Computed properties of BaTa3O6 (R3m)

The starting structure is that of BaNb3O6 (R3m), with Nb replaced by Ta.

How was it computed?
We optimised the atoms and lattice with plane-wave PBEsol in our DFT code, keeping the symmetry.

Computing times, on virtual CPUs of a shared Intel Xeon (Granite Rapids) server
Method | k-points | One run
PBEsol (our DFT code) | 12×12×12 | 84 s on 4 CPUs
r2SCAN (our DFT code) | 12×12×12 | 2.7 min on 2 CPUs
r2SCAN (VASP) | 12×12×12 | not given
One run is the wall time to compute the 10-atom cell from scratch, at fixed geometry with those k-points, plus any analysis of its bands, orbitals and charges, which differs between methods.

The density of states is a broadened average over interpolated bands, and can be 20% or more from the value at the Fermi level itself. The k-mesh alone can make changes of about 3% in the density of states, so its trend here is hardly resolved.

Where are the atoms?
Trigonal, R3m (No. 160, hexagonal axes), with a = 12.176 Å, c = 2.850 Å
O 18c (0.2198, 0.0060, 0.283)
Ba 3a (0, 0, 0.278)
Ta 9b (0.5110, 0.0221, 0.073)

What does the calculation predict?
Property | PBEsol
Formation energy (eV/atom) | −2.271
Density of states within 0.4 eV of E_F (states/eV per atom) | 0.35

The machine-learned potential SevenNet-0 has no result, as it relaxes the crystal to another structure.